Trigonal Ba2Al3FeO8 from first principles

Ba2Al3FeO8 was derived from BaAl2O4 (P6322) by replacing 25% of the Al by Ga in an ordered pattern, then replacing Ga by Fe.

HSE06: hybrid DFT (our DFT code), gave the structure
r2SCAN: meta-GGA DFT (our DFT code), relaxed for itself
MACE-MPA-0: machine-learned potential, relaxed for itself

Computing times, on virtual CPUs of a shared AMD EPYC server
Method | k-points | One run
HSE06 (our DFT code) | 5×5×3 | 2.2 min on 4 CPUs
r2SCAN (our DFT code) | 5×5×3 | 2.3 min on 1 CPU
revTPSS (VASP) | 5×5×3 | not given
OFR2 (VASP) | 5×5×3 | not given
HISS (our DFT code) | 3×3×2 | 2.6 min on 1 CPU
MACE-MPA-0 | n/a | under 1 s on 1 CPU
One run is the wall time to compute the 14-atom cell from scratch, at fixed geometry with those k-points, plus any analysis of its bands, orbitals and charges, which differs between methods.

A machine-learned potential finds that this structure, once disturbed, distorts and gains at least 6 meV per atom. Bulk Ba2Al3FeO8 was computed with parallel spins. At its relaxed geometry under PBEsol, the lower of two antiparallel starts ends within 15 meV per magnetic atom, so the true order is left open.

The crystal is trigonal (P3). Its primitive cell in extended XYZ format, in Å:
14
Lattice="5.2588 0 0 -2.6294 4.5542 0 0 0 8.9506" pbc="T T T"
O 0 3.036 2.283
O 2.629 1.518 6.705
O 3.482 0.071 8.934
O 1.687 2.922 4.494
O 3.456 2.98 8.934
O 1.885 0 4.494
O 0.95 1.503 8.934
O 4.316 1.632 4.494
Fe 0 3.036 0.442
Al 2.629 1.518 4.964
Al 0 3.036 4.03
Al 2.629 1.518 8.439
Ba 0 0 2.23
Ba 0 0 6.702

Property | Method and value
Band gap (eV) | HSE06 gives 4.80, r2SCAN gives 2.82
Formation energy (eV/atom) | HSE06 gives −2.893, r2SCAN gives −3.003
Spin moment per atom (μB) | HSE06 gives 0.36, r2SCAN gives 0.36
Volume per atom (Å³) | HSE06 gives 15.31, r2SCAN gives 15.27, MACE-MPA-0 gives 15.93
Highest TO phonon at Γ (cm⁻¹) | MACE-MPA-0 gives 907

At 0 K, PBEsol in our DFT code finds it unstable, with imaginary vibration at the zone centre (down to 27i cm⁻¹).